Relaxed structures: W2MoS5Te

In W2MoS5Te, one S atom in 20 (site 2 of 5) was replaced by P or As. All runs used one cell of 36 atoms, in which the atoms and the lattice relaxed.

W2MoS5Te (P3m1), relaxed in BEEF-vdW (VASP):
{"group": "P3m1", "cell": {"a": 3.251, "c": 20.372}, "sites": [["Mo", "1c", "2/3", "1/3", 0.3312], ["S", "1a", 0, 0, 0.5759], ["S", "1b", "1/3", "2/3", 0.2553], ["S", "1b", "1/3", "2/3", 0.4072], ["S", "1c", "2/3", "1/3", 0.0849], ["S", "1c", "2/3", "1/3", 0.9323], ["Te", "1a", 0, 0, 0.7476], ["W", "1a", 0, 0, 0.0086], ["W", "1b", "1/3", "2/3", 0.651]]}

P substituting for S (site 2 of 5) in W2MoS5Te (P3m1), 1 in 20, relaxed in r2SCAN+D3(BJ) (our DFT code):
{"group": "P3m1", "cell": {"a": 6.476, "c": 18.726}, "sites": [["Mo", "1a", 0, 0, 0.6685], ["Mo", "3d", 0, 0.5, 0.6686], ["P", "1a", 0, 0, 0.075], ["S", "1a", 0, 0, 0.9097], ["S", "1b", "1/3", "2/3", 0.5869], ["S", "1b", "1/3", "2/3", 0.7504], ["S", "1c", "2/3", "1/3", 0.4294], ["S", "3d", 0.0009, 0.5004, 0.0732], ["S", "3d", 0.1665, 0.333, 0.4297], ["S", "3d", 0.3333, 0.1667, 0.7503], ["S", "3d", 0.3334, 0.1667, 0.5869], ["S", "3d", 0.5014, 0.0029, 0.9104], ["Te", "1c", "2/3", "1/3", 0.2456], ["Te", "3d", 0.1669, 0.3338, 0.2456], ["W", "1b", "1/3", "2/3", 0.3497], ["W", "1c", "2/3", "1/3", 0.9922], ["W", "3d", 0.1659, 0.3318, 0.9917], ["W", "3d", 0.333, 0.1665, 0.3493]]}

P substituting for S (site 2 of 5) in W2MoS5Te (P3m1), 1 in 20, relaxed in rVV10 (our DFT code):
{"group": "P3m1", "cell": {"a": 6.578, "c": 18.867}, "sites": [["Mo", "1a", 0, 0, 0.6688], ["Mo", "3d", 0, 0.5, 0.6688], ["P", "1a", 0, 0, 0.0748], ["S", "1a", 0, 0, 0.9083], ["S", "1b", "1/3", "2/3", 0.5867], ["S", "1b", "1/3", "2/3", 0.7512], ["S", "1c", "2/3", "1/3", 0.4307], ["S", "3d", 0.0008, 0.5004, 0.073], ["S", "3d", 0.1665, 0.333, 0.431], ["S", "3d", 0.3333, 0.1667, 0.751], ["S", "3d", 0.3334, 0.1667, 0.5866], ["S", "3d", 0.5014, 0.0029, 0.909], ["Te", "1c", "2/3", "1/3", 0.2452], ["Te", "3d", 0.1669, 0.3338, 0.2452], ["W", "1b", "1/3", "2/3", 0.3505], ["W", "1c", "2/3", "1/3", 0.9914], ["W", "3d", 0.1658, 0.3315, 0.9909], ["W", "3d", 0.333, 0.1665, 0.35]]}

P substituting for S (site 2 of 5) in W2MoS5Te (P3m1), 1 in 20, relaxed in BEEF-vdW (VASP):
{"group": "P3m1", "cell": {"a": 6.528, "c": 19.879}, "sites": [["Mo", "1a", 0, 0, 0.6683], ["Mo", "3d", 0.5, 0, 0.6683], ["P", "1a", 0, 0, 0.075], ["S", "1a", 0, 0, 0.9183], ["S", "1b", "1/3", "2/3", 0.5908], ["S", "1b", "1/3", "2/3", 0.7459], ["S", "1c", "2/3", "1/3", 0.421], ["S", "3d", 0.0008, 0.5004, 0.0738], ["S", "3d", 0.1665, 0.3331, 0.4212], ["S", "3d", 0.3333, 0.1667, 0.7459], ["S", "3d", 0.3334, 0.1667, 0.5908], ["S", "3d", 0.5016, 0.0032, 0.919], ["Te", "1c", "2/3", "1/3", 0.2458], ["Te", "3d", 0.1668, 0.3336, 0.2459], ["W", "1b", "1/3", "2/3", 0.3449], ["W", "1c", "2/3", "1/3", 0.9969], ["W", "3d", 0.1659, 0.3319, 0.9964], ["W", "3d", 0.3331, 0.1665, 0.3447]]}

As substituting for S (site 2 of 5) in W2MoS5Te (P3m1), 1 in 20, relaxed in r2SCAN+D3(BJ) (our DFT code):
{"group": "P3m1", "cell": {"a": 6.484, "c": 18.766}, "sites": [["As", "1a", 0, 0, 0.0803], ["Mo", "1a", 0, 0, 0.6687], ["Mo", "3d", 0.5, 0, 0.6688], ["S", "1a", 0, 0, 0.9095], ["S", "1b", "1/3", "2/3", 0.5874], ["S", "1b", "1/3", "2/3", 0.7503], ["S", "1c", "2/3", "1/3", 0.4303], ["S", "3d", 0.0007, 0.5004, 0.0709], ["S", "3d", 0.1663, 0.3326, 0.4307], ["S", "3d", 0.3332, 0.1666, 0.7502], ["S", "3d", 0.3334, 0.1667, 0.5873], ["S", "3d", 0.5015, 0.0029, 0.9084], ["Te", "1c", "2/3", "1/3", 0.2468], ["Te", "3d", 0.1674, 0.3348, 0.2472], ["W", "1b", "1/3", "2/3", 0.3512], ["W", "1c", "2/3", "1/3", 0.9899], ["W", "3d", 0.1674, 0.3347, 0.9894], ["W", "3d", 0.3331, 0.1666, 0.3504]]}

As substituting for S (site 2 of 5) in W2MoS5Te (P3m1), 1 in 20, relaxed in rVV10 (our DFT code):
{"group": "P3m1", "cell": {"a": 6.586, "c": 18.917}, "sites": [["As", "1a", 0, 0, 0.0808], ["Mo", "1a", 0, 0, 0.6688], ["Mo", "3d", 0.5, 0, 0.6689], ["S", "1a", 0, 0, 0.9082], ["S", "1b", "1/3", "2/3", 0.587], ["S", "1b", "1/3", "2/3", 0.7509], ["S", "1c", "2/3", "1/3", 0.4316], ["S", "3d", 0.0007, 0.5003, 0.0706], ["S", "3d", 0.1662, 0.3325, 0.432], ["S", "3d", 0.3332, 0.1666, 0.7508], ["S", "3d", 0.3335, 0.1667, 0.587], ["S", "3d", 0.5015, 0.003, 0.907], ["Te", "1c", "2/3", "1/3", 0.2464], ["Te", "3d", 0.1674, 0.3349, 0.2469], ["W", "1b", "1/3", "2/3", 0.3521], ["W", "1c", "2/3", "1/3", 0.9891], ["W", "3d", 0.1674, 0.3347, 0.9886], ["W", "3d", 0.3332, 0.1666, 0.3512]]}

As substituting for S (site 2 of 5) in W2MoS5Te (P3m1), 1 in 20, relaxed in BEEF-vdW (VASP):
{"group": "P3m1", "cell": {"a": 6.537, "c": 19.939}, "sites": [["As", "1a", 0, 0, 0.0803], ["Mo", "1a", 0, 0, 0.6687], ["Mo", "3d", 0.5, 0, 0.6688], ["S", "1a", 0, 0, 0.9175], ["S", "1b", "1/3", "2/3", 0.5915], ["S", "1b", "1/3", "2/3", 0.746], ["S", "1c", "2/3", "1/3", 0.4222], ["S", "3d", 0.0006, 0.5003, 0.0706], ["S", "3d", 0.1664, 0.3327, 0.4225], ["S", "3d", 0.3333, 0.1666, 0.746], ["S", "3d", 0.3334, 0.1667, 0.5915], ["S", "3d", 0.5016, 0.0032, 0.9164], ["Te", "1c", "2/3", "1/3", 0.2476], ["Te", "3d", 0.1672, 0.3343, 0.2479], ["W", "1b", "1/3", "2/3", 0.3468], ["W", "1c", "2/3", "1/3", 0.994], ["W", "3d", 0.1674, 0.3349, 0.9934], ["W", "3d", 0.3332, 0.1666, 0.3462]]}
